Relaxed structures: Ti2MnCo

In Ti2MnCo, every Co atom was replaced by Fe, Ru or Ir. Each began in the structure of Ti2MnCo, and the atoms and the lattice relaxed within its symmetry.

Ti2MnFe (P4/mmm), spin-polarized, relaxed in PBE:
{"group": "P4/mmm", "cell": {"a": 2.967, "c": 5.947}, "sites": [["Fe", "1c", 0.5, 0.5, 0], ["Mn", "1d", 0.5, 0.5, 0.5], ["Ti", "2g", 0, 0, 0.2499]]}

Ti2MnIr (P4/mmm), relaxed in PBE:
{"group": "P4/mmm", "cell": {"a": 3.03, "c": 6.118}, "sites": [["Ir", "1c", 0.5, 0.5, 0], ["Mn", "1d", 0.5, 0.5, 0.5], ["Ti", "2g", 0, 0, 0.2661]]}

Ti2MnIr (P4/mmm), held on the lattice of Ti2MnCo, relaxed in PBE:
{"group": "P4/mmm", "cell": {"a": 2.976, "c": 5.92}, "sites": [["Ir", "1c", 0.5, 0.5, 0], ["Mn", "1d", 0.5, 0.5, 0.5], ["Ti", "2g", 0, 0, 0.2665]]}
